Relaxed structures: HfV6Ga6

One point defect at a time was put into HfV6Ga6: Ga-on-V antisite (site 1 of 2); Ga vacancy (13-fold site); Ga vacancy (7-fold site). The perfect cell has 26 atoms. Its lattice was held, and the atoms relaxed.

HfV6Ga6 (Immm), relaxed in r2SCAN:
{"group": "Immm", "cell": {"a": 5.1, "b": 8.782, "c": 8.868}, "sites": [["Ga", "4g", 0, 0.3394, 0], ["Ga", "4h", 0, 0.3272, 0.5], ["Ga", "4i", 0, 0, 0.3128], ["Hf", "2a", 0, 0, 0], ["V", "4j", 0, 0.5, 0.2582], ["V", "8k", 0.25, 0.25, 0.25]]}

A neutral Ga-on-V antisite (site 1 of 2) in HfV6Ga6 (Immm), 26-atom cell, relaxed in r2SCAN:
26
Lattice="2.5501 4.3908 -4.4338 -2.5501 4.3908 4.4338 7.6502 -4.3908 4.4338" pbc="T T T"
Hf 2.546 4.391 -4.406
V 1.285 2.218 -2.23
V 1.285 6.564 -2.23
Ga 2.511 4.391 -1.609
Ga 7.649 1.524 -0.007
Ga 2.556 1.678 -0.013
Ga 5.09 2.888 0.034
Ga 0.003 2.977 -0.001
Ga 0.003 5.805 -0.001
Ga 2.543 4.391 1.605
Ga 2.553 0 2.121
V 7.661 0 2.13
V 6.37 -2.182 2.225
V 1.259 2.232 2.213
V 3.831 2.239 2.237
V 6.37 2.182 2.225
V 1.259 6.55 2.213
V 3.831 6.543 2.237
V 0.016 4.391 2.318
V 5.078 4.391 2.272
Ga 5.146 0 2.769
Ga 0.006 2.712 4.421
Ga 5.099 2.866 4.427
Hf 2.564 4.391 4.359
Ga 2.54 1.502 4.468
Ga 5.097 0 6.127

A neutral Ga-on-V antisite (site 1 of 2) in HfV6Ga6 (Immm), 26-atom cell, relaxed in PBEsol (doubtful: it relaxed to a cell whose proportions differ from the given one's by over 8%):
26
Lattice="2.5299 4.3593 -4.406 -2.5299 4.3593 4.406 7.5897 -4.3593 4.406" pbc="T T T"
Hf 2.528 4.359 -4.379
V 1.272 2.201 -2.213
V 1.272 6.517 -2.213
Ga 2.501 4.359 -1.563
Ga 7.591 1.513 -0.005
Ga 2.534 1.662 -0.011
Ga 5.061 2.879 0.024
Ga 2.52 4.359 1.571
Ga 2.536 0 2.082
V 7.6 0 2.121
V 6.324 -2.169 2.212
V 1.249 2.216 2.199
V 3.8 2.229 2.222
V 6.324 2.169 2.212
V 1.249 6.502 2.199
V 3.8 6.489 2.222
V 0.009 4.359 2.31
V 5.041 4.359 2.258
Ga 5.098 0 2.787
Hf 2.537 4.359 4.334
Ga 7.583 -1.409 4.407
Ga 7.583 1.409 4.407
Ga 2.531 1.48 4.43
Ga 0.004 2.697 4.395
Ga 5.061 2.846 4.401
Ga 5.059 0 6.056

A neutral Ga vacancy (13-fold site) in HfV6Ga6 (Immm), 26-atom cell, relaxed in r2SCAN:
25
Lattice="2.5501 4.3908 -4.4338 -2.5501 4.3908 4.4338 7.6502 -4.3908 4.4338" pbc="T T T"
V 1.28 2.188 -2.21
V 1.291 6.575 -2.179
Ga 2.568 4.352 -1.625
Hf 5.122 0.041 -0.023
Ga 2.55 1.556 0
Ga 7.65 1.563 0
Ga -0.009 2.984 0.019
Ga 5.109 2.984 -0.019
Ga 2.533 4.352 1.625
V 2.537 -0.013 2.062
V 6.365 -2.18 2.21
V 7.672 0.026 2.153
V 1.278 2.138 2.221
V 3.82 2.188 2.21
V 6.385 2.211 2.223
V 1.272 6.529 2.213
V 3.81 6.575 2.179
V 5.078 4.417 2.281
V 0.013 4.377 2.371
Ga 5.091 0.006 2.751
Ga 2.577 1.4 4.418
Ga 7.624 1.4 4.449
Ga 5.1 2.884 4.434
Hf 7.628 -4.35 4.457
Ga 5.11 0.006 6.116

A neutral Ga vacancy (13-fold site) in HfV6Ga6 (Immm), 26-atom cell, relaxed in PBEsol (doubtful: it relaxed to a cell whose proportions differ from the given one's by over 8%):
25
Lattice="2.5299 4.3593 -4.406 -2.5299 4.3593 4.406 7.5897 -4.3593 4.406" pbc="T T T"
Ga 2.546 4.324 -1.583
Hf 5.078 0.03 -0.023
Ga 2.53 1.543 0
Ga 7.59 1.56 0
Ga 5.065 2.959 -0.005
Ga 0.006 5.755 0.013
Ga 2.514 4.324 1.583
V 2.519 -0.02 2.051
V 7.612 0.028 2.133
V 6.313 -2.162 2.189
V 1.26 2.126 2.201
V -1.24 2.173 2.232
V 3.782 2.171 2.206
V 6.337 2.197 2.216
V -1.252 6.531 2.2
V 1.27 6.486 2.205
V 3.77 6.533 2.174
V 5.037 4.387 2.273
V 0.011 4.34 2.355
Ga 5.053 0.009 2.766
Hf 7.571 -4.329 4.429
Ga 7.584 -1.4 4.411
Ga 2.524 1.396 4.393
Ga 5.06 2.852 4.406
Ga 5.067 0.009 6.046

A neutral Ga vacancy (7-fold site) in HfV6Ga6 (Immm), 26-atom cell, relaxed in r2SCAN:
25
Lattice="2.5501 4.3908 -4.4338 -2.5501 4.3908 4.4338 7.6502 -4.3908 4.4338" pbc="T T T"
Hf 2.532 4.391 -4.278
V 1.297 2.23 -2.24
V 3.8 2.237 -2.227
V 1.297 6.552 -2.24
Hf 5.119 0 0.018
Ga 2.536 1.502 -0.007
Ga 7.664 1.529 -0.027
Ga 0.033 2.987 -0.006
Ga 5.069 2.992 0.008
Ga 0.033 5.795 -0.006
Ga 2.539 4.391 1.649
V 2.532 0 2.143
V 7.677 0 2.115
V 3.805 -2.172 2.202
V 1.25 2.154 2.207
V 3.805 2.172 2.202
V 6.394 2.172 2.19
V 0.009 4.391 2.265
V 5.088 4.391 2.279
Ga 5.104 0 2.778
Ga 2.519 1.398 4.442
Ga -0.014 2.889 4.427
Ga 5.114 2.862 4.407
Ga 5.107 0 6.179
V 3.844 2.219 6.624

A neutral Ga vacancy (7-fold site) in HfV6Ga6 (Immm), 26-atom cell, relaxed in PBEsol (doubtful: it relaxed to a cell whose proportions differ from the given one's by over 8%):
25
Lattice="2.5299 4.3593 -4.406 -2.5299 4.3593 4.406 7.5897 -4.3593 4.406" pbc="T T T"
Hf 2.514 4.359 -4.256
V 1.291 2.214 -2.229
V 3.763 2.227 -2.212
Hf 5.075 0 0.028
Ga 2.518 1.499 -0.006
Ga 7.601 1.521 -0.03
Ga 0.035 2.966 -0.009
Ga 5.028 2.965 0.011
Ga 0.035 5.753 -0.009
Ga 2.518 4.359 1.632
V 2.499 0 2.13
V 7.636 0 2.1
V 3.775 -2.152 2.191
V 6.343 -2.153 2.176
V -1.239 2.145 2.176
V 1.233 2.133 2.194
V 3.775 2.152 2.191
V 6.343 2.153 2.176
V 0.007 4.359 2.255
V 5.048 4.359 2.265
Ga 5.067 0 2.793
Ga 2.498 1.394 4.417
Ga 5.072 2.838 4.376
Ga -0.012 2.86 4.4
Ga 5.066 0 6.111
